Relaxed structures: AgP2

One point defect at a time was put into AgP2: P vacancy (5-fold site); P interstitial; Ag interstitial. The perfect cell has 24 atoms. Its lattice was held, and the atoms relaxed.

A neutral P vacancy (5-fold site) in AgP2 (P21/c), 24-atom cell, spin-polarized, relaxed in PBE:
23
Lattice="-5.4254 0 5.7329 -2.4669 5.1162 -5.7325 -2.4669 -5.1162 -5.7325" pbc="T T T"
P -6.727 -0.417 -8.009
P -5.464 1.218 -7.194
Ag -3.662 -0.45 -6.581
Ag -5.044 -3.012 -5.043
Ag -9.553 0.446 -5.039
Ag -5.284 2.421 -4.786
P -3.379 -1.384 -4.138
P -3.269 3.761 -4.046
P -6.138 0.441 -3.447
P -2.1 -3.001 -3.287
P -2.04 2.038 -3.337
P -8.166 -2.02 -2.534
P -4.411 -0.449 -2.409
P -8.188 3.054 -2.312
P -6.973 -3.594 -1.585
P -3.041 1.117 -1.595
P -6.944 1.354 -1.619
Ag -4.965 2.73 -0.963
Ag -5.016 -2.262 -0.793
Ag -1.385 -0.517 -0.713
Ag -6.826 0.252 0.771
P -4.85 -1.1 1.623
P -3.573 0.555 2.404

A neutral P interstitial in AgP2 (P21/c), 24-atom cell, relaxed in PBE:
25
Lattice="-5.4254 0 5.7329 -2.4669 5.1162 -5.7325 -2.4669 -5.1162 -5.7325" pbc="T T T"
P -6.877 -0.396 -8.046
P -5.544 1.157 -7.163
Ag -3.672 -0.393 -6.627
Ag -5.357 -2.78 -4.93
Ag -9.16 0.413 -4.846
Ag -5.286 2.298 -4.843
P -7.19 -0.975 -4.143
P -3.388 4.115 -4.124
P -3.456 -1.456 -4.017
P -2.99 1.967 -3.785
P -2.146 -3.028 -3.208
P -6.019 0.576 -3.187
P -8.198 -2.082 -2.507
P -4.317 -0.45 -2.198
P -8.257 3.047 -2.19
P -3.104 1.3 -1.643
P -6.981 -3.642 -1.518
P -7.088 1.301 -1.431
Ag -1.129 -0.055 -0.803
Ag -5.151 2.851 -0.83
Ag -5.047 -2.32 -0.716
Ag -6.793 -0.496 0.707
P -6.318 1.895 1.44
P -4.709 -1.33 1.769
P -3.677 0.557 2.409

A neutral Ag interstitial in AgP2 (P21/c), 24-atom cell, relaxed in PBE:
25
Lattice="-5.4254 0 5.7329 -2.4669 5.1162 -5.7325 -2.4669 -5.1162 -5.7325" pbc="T T T"
P -6.742 -0.424 -8.04
P -5.518 1.248 -7.202
Ag -4.074 -0.806 -6.502
Ag -3.354 1.716 -5.791
Ag -5.219 -2.886 -4.901
Ag -9.191 0.288 -4.87
Ag -5.526 2.614 -4.652
P -7.277 -1.168 -4.203
P -3.293 -1.445 -4.125
P -3.317 3.827 -4.11
P -5.981 0.473 -3.461
P -2.087 2.073 -3.428
P -2.049 -3.069 -3.29
P -8.213 -2.076 -2.401
P -4.261 -0.487 -2.384
P -8.175 3.063 -2.332
P -2.996 1.169 -1.613
P -6.787 1.454 -1.638
P -6.976 -3.688 -1.531
Ag -5.092 -2.225 -0.844
Ag -1.067 -0.202 -0.819
Ag -4.911 2.841 -0.836
Ag -6.82 0.018 0.64
P -4.876 -1.028 1.603
P -3.572 0.551 2.413
